Relaxed structures from a DFT study of Ag on Si's site in Si3N4 (P31c)

They can include metastable forms and reference structures, such as a clean host or a free molecule. Learned potentials proposed many of the starting structures, and made any amorphous part.

A periodic cell (AgN48Si35, charge +1, net moment 2 μB), relaxed in HSE06:
84
Lattice="3.8763 -6.7139 5.6197 -7.7525 0 5.6197 -3.8763 -6.7139 -5.6197" pbc="T T T"
N -3.864 -6.748 -3.975
N -2.662 -8.885 -2.616
N -6.349 -6.693 -2.57
N -2.586 -4.607 -2.596
N -5.014 -9.348 -1.283
N -1.027 -6.353 -1.272
N -1.159 -2.622 -1.262
Si -3.548 -8.421 -1.202
N -3.879 -6.711 -1.188
N -8.81 -6.364 -1.242
Si -5.515 -6.14 -1.151
Si -2.569 -5.58 -1.156
N -5.62 -4.404 -1.21
Ag -1.13 -10.081 -0.072
Si -6.169 -9.589 -0.007
Si -7.977 -7.254 0.006
Si -0.233 -7.11 0.036
Si -5.228 -3.265 0.029
Si -2.314 -2.884 0.014
N -2.601 -8.741 0.192
N -6.331 -6.741 0.232
N -2.687 -4.571 0.222
N -5.564 -9.024 1.535
N -8.787 -7.002 1.535
N -5.027 -4.089 1.543
N -1.694 -2.314 1.542
Si -10.296 -7.857 1.634
N -1.033 -7.006 1.555
Si 0.318 -11.778 1.71
Si -2.548 -7.833 1.653
Si -5.505 -7.293 1.651
N -3.873 -6.719 1.656
Si -3.567 -5.013 1.652
Si -1.638 -0.584 1.665
N -1.165 -10.952 1.791
N -0.04 -4.5 2.428
N -3.909 -11.188 2.517
N -7.742 -4.472 2.481
Si 1.524 -3.852 2.696
Si -4.115 -12.872 2.834
Si -5.247 -10.151 2.806
Si -7.97 -6.151 2.81
Si -0.239 -6.168 2.839
Si -6.175 -3.82 2.797
Si -9.072 -3.435 2.828
Si -1.361 -3.45 2.804
Si -2.372 -10.539 2.9
N -6.544 -11.29 3.028
N -2.663 -8.841 3.038
N 1.37 -6.809 3.024
N -6.332 -6.69 3.035
N -2.634 -4.606 3.035
N -6.554 -2.14 3.025
N 2.096 -4.621 4.106
N -4.996 -9.354 4.349
N -5.552 -4.39 4.314
Si -6.489 -12.305 4.423
N -1.035 -6.403 4.364
Si 2.224 -6.276 4.431
Si -5.492 -6.111 4.438
Si -3.541 -8.397 4.461
N -3.875 -6.707 4.466
Si -2.561 -5.579 4.466
Si -7.424 -1.729 4.461
N -7.552 -8.713 5.2
N -0.008 -8.95 5.318
N -3.861 -2.216 5.289
Si -6.102 -9.563 5.63
Si -0.239 -7.269 5.643
Si -5.197 -3.263 5.574
N -6.755 -11.2 5.79
N -2.622 -8.806 5.849
N -2.67 -4.559 5.841
N -6.48 -2.122 5.83
N 1.415 -6.764 5.854
N -6.319 -6.658 5.857
N -5.047 -4.093 7.085
N -5.525 -9.031 7.155
N -1.038 -7.009 7.175
Si -2.565 -7.824 7.276
Si -5.499 -7.292 7.255
N -3.884 -6.701 7.284
Si -3.583 -4.997 7.25
N -3.878 -6.753 10.086

A periodic cell (AgN48Si35, net moment 1 μB), relaxed in HSE06:
84
Lattice="3.8763 -6.7139 5.6197 -7.7525 0 5.6197 -3.8763 -6.7139 -5.6197" pbc="T T T"
N -3.858 -6.759 -3.97
N -2.663 -8.876 -2.608
N -2.603 -4.592 -2.593
N -6.364 -6.723 -2.545
N -5.007 -9.339 -1.273
N -1.025 -6.317 -1.27
N -1.163 -2.618 -1.267
Si -3.528 -8.416 -1.178
N -3.879 -6.703 -1.181
N -8.818 -6.357 -1.227
Si -2.573 -5.566 -1.154
N -5.64 -4.405 -1.179
Si -5.516 -6.136 -1.143
Ag -1.059 -10.05 0.04
Si -6.163 -9.584 0.001
Si -7.978 -7.25 0.016
Si -0.216 -7.146 -0.005
Si -5.234 -3.267 0.041
Si -2.312 -2.874 0.019
N -2.587 -8.73 0.2
N -6.329 -6.744 0.242
N -2.688 -4.561 0.23
N -5.562 -9.018 1.546
N -8.782 -7 1.546
N -1.005 -7.017 1.542
N -1.69 -2.31 1.548
Si -10.294 -7.858 1.642
Si -2.532 -7.837 1.646
N -5.022 -4.08 1.561
Si 0.275 -11.778 1.728
Si -5.496 -7.285 1.66
N -3.863 -6.713 1.668
Si -3.561 -5.009 1.661
Si -1.639 -0.573 1.677
N -1.237 -11.069 1.784
N -0.024 -4.49 2.439
N -3.911 -11.193 2.535
N -7.749 -4.454 2.477
Si 1.546 -3.845 2.74
Si -4.116 -12.872 2.848
Si -5.238 -10.149 2.816
Si -0.226 -6.163 2.829
Si -7.969 -6.136 2.815
Si -6.179 -3.816 2.807
Si -9.093 -3.423 2.812
Si -1.344 -3.443 2.813
Si -2.355 -10.562 2.901
N -6.536 -11.288 3.037
N -2.646 -8.849 3.038
N 1.381 -6.789 3.034
N -6.321 -6.658 3.034
N -2.623 -4.598 3.041
N -6.555 -2.133 3.032
N 2.134 -4.588 4.139
N -5.55 -4.38 4.325
Si -6.501 -12.288 4.445
N -4.97 -9.357 4.352
N -1.027 -6.402 4.363
Si 2.221 -6.233 4.445
Si -3.525 -8.397 4.457
N -3.866 -6.703 4.47
Si -5.488 -6.105 4.452
Si -2.551 -5.576 4.468
Si -7.431 -1.717 4.465
N -7.544 -8.693 5.024
N -0.011 -8.951 5.329
N -3.858 -2.213 5.298
Si -6.137 -9.519 5.59
Si -0.236 -7.268 5.649
Si -5.198 -3.258 5.59
N -6.767 -11.175 5.808
N -2.666 -4.557 5.847
N -6.481 -2.118 5.831
N -2.619 -8.798 5.859
N 1.415 -6.771 5.859
N -6.314 -6.638 5.866
N -5.559 -9.014 7.14
N -5.04 -4.081 7.102
N -1.039 -7.005 7.182
Si -2.567 -7.816 7.282
Si -5.506 -7.275 7.259
N -3.882 -6.693 7.289
Si -3.58 -4.989 7.262
N -3.884 -6.743 10.096

A periodic cell (AgN48Si35, charge -1), relaxed in HSE06:
84
Lattice="3.8763 -6.7139 5.6197 -7.7525 0 5.6197 -3.8763 -6.7139 -5.6197" pbc="T T T"
N -3.851 -6.763 -3.974
N -2.665 -8.88 -2.598
N -6.368 -6.731 -2.552
N -2.615 -4.587 -2.594
N -5.004 -9.334 -1.266
N -1.033 -6.316 -1.272
N -1.159 -2.631 -1.272
Si -3.528 -8.397 -1.17
N -3.891 -6.682 -1.189
N -8.813 -6.375 -1.236
Si -5.526 -6.13 -1.151
Si -2.578 -5.557 -1.158
N -5.653 -4.4 -1.167
Si -6.162 -9.584 0.003
Si -7.978 -7.254 0.012
Si -0.226 -7.165 -0.009
Si -5.237 -3.261 0.043
Si -2.309 -2.869 0.017
Ag -1.12 -10.014 0.078
N -2.631 -8.649 0.229
N -6.332 -6.742 0.239
N -2.689 -4.556 0.233
N -5.567 -9.014 1.549
N -8.779 -7.018 1.546
N -1.016 -6.994 1.537
N -1.681 -2.309 1.546
Si -10.298 -7.872 1.648
N -5.026 -4.069 1.565
Si 0.274 -11.774 1.706
Si -2.546 -7.802 1.665
Si -5.502 -7.278 1.661
N -3.882 -6.681 1.694
Si -3.561 -4.99 1.67
Si -1.634 -0.561 1.66
N -1.257 -11.115 1.791
N -3.908 -11.188 2.54
N -7.753 -4.46 2.475
N 0.001 -4.497 2.473
Si -4.117 -12.87 2.845
Si -5.238 -10.15 2.818
Si -0.212 -6.176 2.828
Si -7.978 -6.141 2.814
Si 1.59 -3.862 2.778
Si -6.187 -3.817 2.807
Si -9.103 -3.428 2.801
Si -1.317 -3.439 2.817
Si -2.345 -10.558 2.898
N -6.52 -11.302 3.035
N -2.649 -8.842 3.045
N 1.357 -6.861 3.037
N -6.328 -6.655 3.035
N -2.615 -4.583 3.046
N -6.557 -2.135 3.028
N 2.275 -4.6 4.09
N -4.986 -9.341 4.346
N -5.551 -4.38 4.321
N -1.029 -6.403 4.362
Si 2.235 -6.213 4.396
Si -6.497 -12.291 4.459
Si -3.536 -8.396 4.46
N -3.87 -6.697 4.475
Si -5.496 -6.107 4.456
Si -2.549 -5.573 4.469
Si -7.432 -1.721 4.465
N -7.576 -8.711 5.015
N -0.012 -8.949 5.333
N -3.855 -2.215 5.288
Si -6.164 -9.545 5.583
Si -0.225 -7.261 5.641
Si -5.197 -3.258 5.587
N -6.671 -11.216 5.836
N 1.426 -6.768 5.833
N -6.479 -2.123 5.827
N -2.624 -8.796 5.86
N -6.321 -6.65 5.861
N -2.664 -4.558 5.85
N -5.557 -9.027 7.123
N -5.034 -4.072 7.089
N -1.038 -7.003 7.175
Si -2.571 -7.811 7.281
Si -5.523 -7.292 7.26
N -3.894 -6.696 7.288
Si -3.587 -4.988 7.273
N -3.872 -6.759 10.091

A periodic cell (AgN48Si35, charge -2, net moment 1 μB), relaxed in HSE06:
84
Lattice="3.8763 -6.7139 5.6197 -7.7525 0 5.6197 -3.8763 -6.7139 -5.6197" pbc="T T T"
N -3.846 -6.754 -3.998
N -2.7 -8.877 -2.62
N -6.357 -6.711 -2.577
N -2.549 -4.623 -2.594
N -5.029 -9.326 -1.289
N -8.791 -6.4 -1.266
N -1.032 -6.378 -1.261
N -1.146 -2.642 -1.274
Si -3.575 -8.357 -1.189
N -3.914 -6.639 -1.235
Si -5.535 -6.097 -1.166
Si -2.562 -5.573 -1.162
N -5.698 -4.377 -1.146
Ag -1.496 -10.119 -0.068
Si -6.161 -9.588 -0.001
Si -7.969 -7.258 -0.001
Si -0.24 -7.257 0.012
Si -5.246 -3.246 0.039
Si -2.305 -2.876 0.005
N -2.784 -8.559 0.235
N -6.327 -6.742 0.227
N -2.681 -4.559 0.229
N -8.766 -7.041 1.54
N -1.049 -6.988 1.542
N -1.681 -2.305 1.532
N -5.584 -9.016 1.55
Si -10.3 -7.865 1.63
N -5.015 -4.043 1.561
Si -1.619 -0.55 1.644
Si 0.312 -11.748 1.684
Si -2.586 -7.781 1.664
Si -5.512 -7.278 1.659
N -3.913 -6.646 1.724
Si -3.564 -4.978 1.667
N -1.129 -11.002 1.857
N -3.877 -11.175 2.519
N -7.726 -4.484 2.487
N -0.002 -4.504 2.471
Si 1.584 -3.856 2.738
Si -4.105 -12.854 2.825
Si -5.221 -10.15 2.822
Si -7.987 -6.163 2.827
Si -0.219 -6.193 2.817
Si -6.174 -3.824 2.804
Si -9.074 -3.448 2.796
Si -1.321 -3.439 2.806
Si -2.299 -10.528 2.882
N -6.489 -11.324 3.026
N -2.675 -8.822 3.047
N 1.339 -6.91 3.029
N -6.341 -6.683 3.045
N -2.618 -4.579 3.044
N -6.544 -2.143 3.02
N 2.355 -4.67 3.955
N -5.545 -4.393 4.315
N -5.009 -9.347 4.354
N -1.031 -6.396 4.359
Si 2.256 -6.254 4.36
Si -6.469 -12.304 4.467
Si -3.564 -8.404 4.464
N -3.88 -6.698 4.487
Si -5.513 -6.126 4.466
Si -2.559 -5.575 4.466
Si -7.42 -1.734 4.456
N -7.63 -8.831 5.194
N -0.008 -8.946 5.323
N -3.848 -2.217 5.266
Si -6.196 -9.615 5.611
Si -0.22 -7.256 5.63
Si -5.184 -3.257 5.565
N 1.433 -6.753 5.816
N -2.666 -4.561 5.849
N -6.469 -2.131 5.816
N -6.538 -11.302 5.859
N -2.626 -8.78 5.858
N -6.339 -6.668 5.867
N -5.511 -9.053 7.124
N -5.026 -4.058 7.063
Si -5.529 -7.324 7.248
N -1.033 -6.997 7.162
Si -2.571 -7.804 7.279
N -3.902 -6.697 7.292
Si -3.591 -4.988 7.284
N -3.852 -6.781 10.08

A periodic cell (AgN48Si35, charge -3), relaxed in HSE06:
84
Lattice="3.8763 -6.7139 5.6197 -7.7525 0 5.6197 -3.8763 -6.7139 -5.6197" pbc="T T T"
N -3.841 -6.745 -4.01
N -2.699 -8.861 -2.63
N -6.352 -6.702 -2.585
N -2.522 -4.638 -2.603
N -5.047 -9.309 -1.304
N -3.906 -6.634 -1.25
N -8.788 -6.397 -1.271
N -1.021 -6.386 -1.254
N -1.139 -2.649 -1.283
Si -3.569 -8.367 -1.182
Si -5.522 -6.088 -1.174
Si -2.546 -5.581 -1.167
N -5.713 -4.371 -1.132
Ag -1.879 -10.39 0.033
Si -6.16 -9.585 -0.005
Si -0.223 -7.319 0.005
Si -7.96 -7.249 -0.009
Si -5.248 -3.239 0.042
Si -2.298 -2.875 -0.003
N -6.314 -6.741 0.222
N -2.677 -4.557 0.222
N -2.867 -8.578 0.259
N -8.752 -7.036 1.534
N -1.054 -6.981 1.536
N -1.675 -2.301 1.525
N -5.596 -9.015 1.552
Si -10.293 -7.854 1.624
N -4.998 -4.031 1.562
Si -1.611 -0.545 1.638
Si 0.325 -11.733 1.67
Si -2.584 -7.789 1.651
Si -5.5 -7.276 1.66
N -3.906 -6.635 1.737
Si -3.553 -4.977 1.665
N -1.08 -10.959 1.914
N -3.864 -11.165 2.524
N -7.711 -4.485 2.482
N 0.014 -4.498 2.493
Si -4.102 -12.842 2.823
Si -5.212 -10.141 2.829
Si -7.984 -6.164 2.837
Si -0.211 -6.197 2.806
Si -6.164 -3.822 2.8
Si 1.605 -3.841 2.764
Si -9.065 -3.449 2.776
Si -1.311 -3.435 2.803
Si -2.289 -10.504 2.889
N -6.462 -11.332 3.012
N 1.335 -6.931 3.037
N -6.333 -6.677 3.043
N -2.607 -4.576 3.042
N -6.535 -2.142 3.018
N -2.674 -8.804 3.062
N 2.443 -4.679 3.901
Si 2.268 -6.241 4.346
N -5.535 -4.386 4.31
N -5.012 -9.349 4.361
N -1.03 -6.392 4.354
Si -6.475 -12.297 4.464
Si -3.578 -8.401 4.47
N -3.881 -6.691 4.495
Si -5.519 -6.123 4.479
Si -2.558 -5.571 4.468
Si -7.416 -1.737 4.452
N -7.669 -8.868 5.217
N -0.005 -8.946 5.32
N -3.844 -2.208 5.253
Si -6.259 -9.599 5.599
Si -0.217 -7.254 5.621
Si -5.176 -3.249 5.559
N 1.439 -6.765 5.805
N -6.463 -2.127 5.811
N -6.518 -11.314 5.857
N -2.624 -8.77 5.861
N -6.338 -6.63 5.886
N -2.668 -4.557 5.851
N -5.5 -9.053 7.114
N -5.021 -4.03 7.059
Si -5.535 -7.325 7.244
N -1.028 -6.993 7.158
Si -2.573 -7.793 7.28
N -3.904 -6.69 7.296
Si -3.602 -4.976 7.296
N -3.845 -6.79 10.076

A periodic cell (AgN48Si35, charge -1, net moment 2 μB), relaxed in HSE06:
84
Lattice="3.8763 -6.7139 5.6197 -7.7525 0 5.6197 -3.8763 -6.7139 -5.6197" pbc="T T T"
N -3.856 -6.738 -3.981
N -2.684 -8.887 -2.599
N -6.343 -6.686 -2.589
N -2.576 -4.617 -2.59
N -5.033 -9.337 -1.289
N -8.788 -6.391 -1.266
N -1.034 -6.382 -1.259
N -1.146 -2.641 -1.268
Si -3.585 -8.38 -1.182
N -3.904 -6.667 -1.207
Si -5.527 -6.109 -1.164
Si -2.565 -5.579 -1.156
N -5.636 -4.38 -1.199
Ag -1.456 -10.11 -0.097
Si -6.17 -9.591 -0.001
Si -7.975 -7.255 0.002
Si -0.231 -7.215 0.032
Si -5.233 -3.247 0.028
Si -2.306 -2.879 0.007
N -6.333 -6.731 0.226
N -2.686 -4.562 0.226
N -2.787 -8.616 0.263
N -5.588 -9.015 1.545
N -8.773 -7.035 1.544
N -1.058 -6.985 1.544
N -5.028 -4.059 1.546
N -1.679 -2.31 1.535
Si -10.302 -7.863 1.644
Si -1.623 -0.566 1.642
Si 0.334 -11.746 1.67
Si -2.59 -7.777 1.677
Si -5.517 -7.279 1.657
N -3.913 -6.656 1.711
Si -3.571 -4.982 1.662
N -1.103 -10.874 1.794
N -3.876 -11.168 2.511
N -7.736 -4.487 2.496
N -0.014 -4.511 2.457
Si 1.569 -3.875 2.72
Si -4.104 -12.852 2.822
Si -5.23 -10.146 2.815
Si -7.983 -6.166 2.829
Si -0.223 -6.196 2.822
Si -6.178 -3.825 2.8
Si -9.075 -3.447 2.809
Si -1.333 -3.449 2.803
Si -2.319 -10.505 2.878
N -6.498 -11.319 3.023
N 1.334 -6.92 3.022
N -6.341 -6.689 3.047
N -2.628 -4.585 3.041
N -6.543 -2.145 3.024
N -2.676 -8.813 3.055
N 2.302 -4.684 3.971
N -5.545 -4.39 4.313
N -5.01 -9.347 4.351
N -1.031 -6.394 4.36
Si 2.246 -6.277 4.358
Si -6.469 -12.311 4.452
Si -3.565 -8.398 4.473
N -3.881 -6.698 4.486
Si -5.509 -6.118 4.461
Si -2.56 -5.575 4.465
Si -7.418 -1.737 4.461
N -7.601 -8.808 5.242
N -0.004 -8.942 5.326
N -3.854 -2.214 5.273
Si -6.159 -9.616 5.625
Si -0.221 -7.254 5.632
Si -5.19 -3.257 5.568
N -6.559 -11.296 5.844
N 1.435 -6.755 5.822
N -2.666 -4.563 5.847
N -6.476 -2.128 5.83
N -2.623 -8.792 5.856
N -6.331 -6.662 5.867
N -5.491 -9.057 7.129
N -5.028 -4.069 7.065
Si -5.52 -7.325 7.249
N -1.032 -6.998 7.164
Si -2.567 -7.812 7.281
N -3.896 -6.702 7.29
Si -3.586 -4.995 7.272
N -3.855 -6.78 10.08

A periodic cell (AgN48Si35, charge +1), relaxed in HSE06:
84
Lattice="3.8763 -6.7139 5.6197 -7.7525 0 5.6197 -3.8763 -6.7139 -5.6197" pbc="T T T"
N -3.865 -6.762 -3.978
N -2.649 -8.884 -2.602
N -6.358 -6.722 -2.566
N -2.612 -4.595 -2.614
N -5.01 -9.347 -1.276
N -1.028 -6.337 -1.282
N -1.165 -2.619 -1.266
Si -3.544 -8.411 -1.197
N -3.886 -6.704 -1.197
N -8.807 -6.38 -1.248
Si -5.522 -6.147 -1.161
Si -2.58 -5.573 -1.171
N -5.61 -4.408 -1.242
Ag -1.077 -10.047 -0.122
Si -6.168 -9.591 -0.003
Si -7.978 -7.26 0.01
Si -0.224 -7.058 0.039
Si -5.23 -3.276 0.015
Si -2.315 -2.883 0.014
N -2.567 -8.686 0.175
N -6.334 -6.736 0.231
N -2.689 -4.572 0.214
N -5.559 -9.025 1.535
N -8.79 -7.005 1.537
N -5.036 -4.097 1.537
N -1.694 -2.331 1.546
Si -10.295 -7.867 1.637
Si -5.505 -7.293 1.648
N -1.029 -6.978 1.557
Si -3.565 -5.011 1.648
Si 0.305 -11.788 1.681
N -1.2 -11 1.71
Si -2.538 -7.821 1.65
N -3.874 -6.716 1.652
Si -1.64 -0.604 1.673
N -0.035 -4.498 2.442
N -3.913 -11.206 2.507
N -7.748 -4.466 2.481
Si 1.524 -3.857 2.744
Si -4.114 -12.89 2.829
Si -5.243 -10.158 2.8
Si -0.236 -6.162 2.849
Si -7.969 -6.146 2.802
Si -6.177 -3.818 2.801
Si -1.359 -3.453 2.814
Si -9.082 -3.429 2.823
Si -2.368 -10.561 2.857
N -6.544 -11.291 3.033
N -2.663 -8.858 3.016
N 1.381 -6.783 3.029
N -6.33 -6.686 3.036
N -2.636 -4.605 3.037
N -6.56 -2.14 3.023
N 2.012 -4.615 4.228
N -4.996 -9.345 4.334
N -5.544 -4.383 4.319
Si -6.476 -12.308 4.427
Si -3.532 -8.4 4.443
N -1.031 -6.405 4.371
Si -5.489 -6.105 4.44
N -3.873 -6.71 4.462
Si 2.215 -6.28 4.457
Si -2.56 -5.583 4.465
Si -7.428 -1.725 4.461
N -0.012 -8.96 5.312
N -7.556 -8.684 5.266
N -3.864 -2.225 5.306
Si -6.086 -9.562 5.624
Si -0.242 -7.282 5.647
Si -5.203 -3.271 5.6
N -6.709 -11.204 5.787
N -2.623 -8.816 5.838
N -2.676 -4.562 5.841
N -6.486 -2.127 5.83
N 1.413 -6.798 5.864
N -6.31 -6.616 5.871
N -5.527 -9.016 7.149
N -5.045 -4.099 7.126
N -1.043 -7.023 7.173
Si -2.569 -7.834 7.268
Si -5.499 -7.272 7.257
N -3.878 -6.704 7.28
Si -3.576 -5.003 7.255
N -3.881 -6.743 10.088

A periodic cell (AgN48Si35, net moment 1 μB), relaxed in DD-RSH-CAM:
84
Lattice="3.8763 -6.7139 5.6197 -7.7525 0 5.6197 -3.8763 -6.7139 -5.6197" pbc="T T T"
N -3.858 -6.753 -3.974
N -2.68 -8.882 -2.615
N -6.358 -6.71 -2.555
N -2.589 -4.603 -2.599
N -5.017 -9.337 -1.272
N -1.023 -6.323 -1.265
N -1.162 -2.617 -1.261
Si -3.542 -8.408 -1.183
N -3.882 -6.694 -1.187
N -8.813 -6.368 -1.228
Si -2.57 -5.567 -1.156
N -5.635 -4.401 -1.176
Si -5.518 -6.132 -1.146
Ag -1.099 -10.06 0.013
Si -6.167 -9.582 0.008
Si -7.977 -7.252 0.022
Si -0.213 -7.133 0.01
Si -5.231 -3.264 0.043
Si -2.313 -2.874 0.023
N -2.606 -8.694 0.193
N -6.327 -6.751 0.235
N -2.696 -4.559 0.224
N -1.011 -7.014 1.545
N -5.562 -9.02 1.551
Si -10.299 -7.856 1.641
Si -2.547 -7.826 1.645
N -8.784 -7.004 1.55
N -5.027 -4.079 1.562
N -1.692 -2.312 1.551
Si 0.287 -11.773 1.719
Si -5.499 -7.285 1.658
N -3.873 -6.701 1.666
Si -3.563 -5.004 1.659
Si -1.635 -0.576 1.673
N -1.213 -11.049 1.805
N -0.036 -4.493 2.447
N -7.746 -4.457 2.497
N -3.906 -11.193 2.55
Si 1.53 -3.846 2.725
Si -4.113 -12.871 2.85
Si -5.233 -10.151 2.821
Si -0.229 -6.165 2.831
Si -7.971 -6.136 2.819
Si -6.179 -3.814 2.811
Si -9.087 -3.427 2.822
Si -1.349 -3.442 2.816
Si -2.353 -10.557 2.907
N -6.524 -11.3 3.029
N -2.663 -8.848 3.031
N 1.384 -6.78 3.02
N -6.322 -6.652 3.031
N -2.621 -4.603 3.038
N -6.563 -2.135 3.025
N 2.122 -4.617 4.112
N -5.547 -4.377 4.326
Si -6.494 -12.293 4.443
N -4.975 -9.351 4.355
N -1.025 -6.4 4.366
Si 2.225 -6.257 4.436
Si -5.487 -6.101 4.449
Si -3.528 -8.393 4.454
N -3.868 -6.7 4.468
Si -2.552 -5.577 4.467
Si -7.428 -1.719 4.464
N -7.513 -8.681 5.059
N -0.01 -8.949 5.344
N -3.86 -2.214 5.317
Si -6.121 -9.544 5.606
Si -5.197 -3.258 5.594
Si -0.234 -7.268 5.651
N -6.745 -11.19 5.806
N 1.422 -6.783 5.85
N -2.679 -4.554 5.841
N -6.473 -2.111 5.827
N -2.61 -8.789 5.851
N -6.307 -6.643 5.86
N -5.547 -9.02 7.147
N -5.043 -4.084 7.103
N -1.035 -7.004 7.182
Si -2.564 -7.815 7.279
Si -5.502 -7.28 7.252
N -3.881 -6.696 7.283
Si -3.579 -4.992 7.261
N -3.88 -6.748 10.089

A periodic cell (AgN48Si35, charge -1), relaxed in DD-RSH-CAM:
84
Lattice="3.8763 -6.7139 5.6197 -7.7525 0 5.6197 -3.8763 -6.7139 -5.6197" pbc="T T T"
N -3.853 -6.762 -3.977
N -2.675 -8.884 -2.607
N -6.366 -6.722 -2.557
N -2.602 -4.599 -2.6
N -5.005 -9.335 -1.265
N -1.031 -6.319 -1.269
N -1.16 -2.631 -1.269
Si -3.53 -8.395 -1.178
N -3.891 -6.681 -1.193
N -8.815 -6.377 -1.234
Si -5.525 -6.13 -1.153
Si -2.578 -5.559 -1.16
N -5.653 -4.399 -1.16
Si -6.163 -9.584 0.005
Si -7.98 -7.256 0.016
Si -0.224 -7.152 -0.001
Si -5.237 -3.262 0.047
Si -2.31 -2.869 0.02
Ag -1.115 -10.002 0.074
N -2.615 -8.635 0.213
N -6.33 -6.753 0.233
N -2.698 -4.554 0.227
N -8.78 -7.016 1.549
N -1.018 -6.992 1.539
N -1.682 -2.311 1.548
N -5.563 -9.017 1.55
Si -10.3 -7.869 1.644
N -5.027 -4.069 1.568
Si 0.269 -11.772 1.71
Si -2.547 -7.803 1.659
Si -5.502 -7.28 1.657
N -3.882 -6.683 1.686
Si -3.562 -4.992 1.667
Si -1.633 -0.562 1.656
N -1.248 -11.107 1.804
N -7.75 -4.46 2.493
N -0.003 -4.498 2.483
N -3.906 -11.189 2.56
Si -4.117 -12.869 2.849
Si -5.235 -10.152 2.822
Si -0.214 -6.176 2.831
Si -7.977 -6.14 2.817
Si 1.585 -3.868 2.778
Si -6.186 -3.815 2.811
Si -9.1 -3.431 2.807
Si -1.318 -3.441 2.818
Si -2.34 -10.563 2.904
N -6.513 -11.308 3.028
N -2.663 -8.846 3.036
N 1.358 -6.853 3.027
N -6.326 -6.649 3.029
N -2.61 -4.592 3.039
N -6.566 -2.137 3.021
N 2.267 -4.604 4.084
N -4.991 -9.337 4.348
N -5.55 -4.379 4.324
N -1.028 -6.405 4.364
Si 2.233 -6.211 4.389
Si -6.501 -12.291 4.456
Si -3.537 -8.395 4.456
N -3.869 -6.697 4.469
Si -5.493 -6.106 4.451
Si -2.549 -5.575 4.465
Si -7.433 -1.718 4.461
N -7.573 -8.705 5.049
N -0.013 -8.951 5.349
N -3.856 -2.216 5.305
Si -6.156 -9.548 5.592
Si -0.224 -7.264 5.645
Si -5.197 -3.257 5.592
N -6.69 -11.209 5.829
N 1.428 -6.78 5.825
N -2.674 -4.556 5.842
N -6.473 -2.114 5.82
N -2.619 -8.789 5.853
N -6.315 -6.659 5.853
N -5.553 -9.029 7.129
N -5.037 -4.075 7.089
N -1.037 -7.002 7.177
Si -2.571 -7.81 7.278
Si -5.521 -7.293 7.258
N -3.893 -6.696 7.282
Si -3.588 -4.989 7.269
N -3.875 -6.758 10.083

A periodic cell (AgN48Si35, charge -2, net moment 1 μB), relaxed in DD-RSH-CAM:
84
Lattice="3.8763 -6.7139 5.6197 -7.7525 0 5.6197 -3.8763 -6.7139 -5.6197" pbc="T T T"
N -3.847 -6.755 -4
N -2.71 -8.882 -2.625
N -6.355 -6.703 -2.582
N -2.538 -4.632 -2.599
N -5.033 -9.327 -1.288
N -8.792 -6.402 -1.263
N -1.031 -6.378 -1.259
N -1.147 -2.64 -1.27
Si -3.58 -8.354 -1.192
N -3.915 -6.637 -1.24
Si -5.534 -6.096 -1.169
Si -2.562 -5.574 -1.164
N -5.693 -4.377 -1.143
Ag -1.469 -10.101 -0.063
Si -6.163 -9.588 0.002
Si -7.971 -7.259 0.003
Si -0.236 -7.248 0.017
Si -5.245 -3.247 0.043
Si -2.307 -2.876 0.009
N -2.779 -8.546 0.221
N -6.326 -6.751 0.22
N -2.692 -4.557 0.223
N -8.767 -7.038 1.543
N -1.051 -6.987 1.542
N -1.682 -2.308 1.534
N -5.582 -9.018 1.551
Si -10.303 -7.866 1.63
N -5.018 -4.045 1.564
Si -1.618 -0.552 1.64
Si 0.311 -11.75 1.688
Si -2.591 -7.782 1.653
Si -5.512 -7.278 1.655
N -3.915 -6.646 1.717
Si -3.566 -4.98 1.665
N -1.122 -11.004 1.87
N -3.876 -11.177 2.535
N -7.725 -4.483 2.504
N -0.006 -4.506 2.482
Si 1.579 -3.863 2.74
Si -4.105 -12.855 2.828
Si -5.219 -10.152 2.824
Si -7.986 -6.161 2.829
Si -0.222 -6.194 2.818
Si -6.174 -3.823 2.808
Si -9.071 -3.45 2.803
Si -1.323 -3.441 2.808
Si -2.296 -10.532 2.887
N -6.483 -11.33 3.02
N -2.686 -8.827 3.036
N 1.339 -6.9 3.018
N -6.338 -6.674 3.038
N -2.614 -4.586 3.038
N -6.554 -2.144 3.015
N 2.343 -4.67 3.957
N -5.544 -4.391 4.318
N -5.009 -9.346 4.355
N -1.031 -6.399 4.36
Si 2.254 -6.252 4.351
Si -6.471 -12.305 4.464
Si -3.562 -8.403 4.458
N -3.879 -6.699 4.481
Si -5.51 -6.124 4.462
Si -2.559 -5.577 4.462
Si -7.421 -1.731 4.454
N -7.617 -8.823 5.22
N -0.009 -8.946 5.339
N -3.851 -2.218 5.285
Si -6.185 -9.616 5.619
Si -0.22 -7.259 5.632
Si -5.186 -3.258 5.572
N 1.435 -6.764 5.808
N -2.676 -4.56 5.841
N -6.464 -2.123 5.81
N -6.552 -11.299 5.853
N -2.619 -8.775 5.851
N -6.331 -6.676 5.86
N -5.507 -9.056 7.13
N -5.03 -4.062 7.066
Si -5.526 -7.326 7.244
N -1.033 -6.997 7.164
Si -2.572 -7.804 7.275
N -3.901 -6.698 7.286
Si -3.592 -4.989 7.281
N -3.855 -6.779 10.072
